Relaxed structures: SiSe

In SiSe, a fraction x of the Si atoms was replaced by Ge. Every composition used one cell of 12 atoms with 6 of these sites, and the atoms and the lattice relaxed.

SiSe (Cmc21), relaxed in HSE06+D3(BJ):
{"group": "Cmc2_1", "cell": {"a": 3.476, "b": 13.658, "c": 3.913}, "sites": [["Se", "4a", 0, 0.1539, 0.4395], ["Si", "4a", 0, 0.4531, 0.0083]]}

GeSe (Cmc21), relaxed in r2SCAN+D3(BJ):
{"group": "Cmc2_1", "cell": {"a": 3.612, "b": 13.988, "c": 4.166}, "sites": [["Ge", "4a", 0, 0.0483, 0.4727], ["Se", "4a", 0, 0.3412, 0.9751]]}

GeSe (started in Cmc21), relaxed in rVV10:
{"group": "Cc", "cell": {"a": 3.717, "b": 13.701, "c": 4.297, "beta": 90.04}, "sites": [["Ge", "4a", 0.5, 0.4488, 0.9738], ["Se", "4a", 0, 0.3332, 0.974]]}
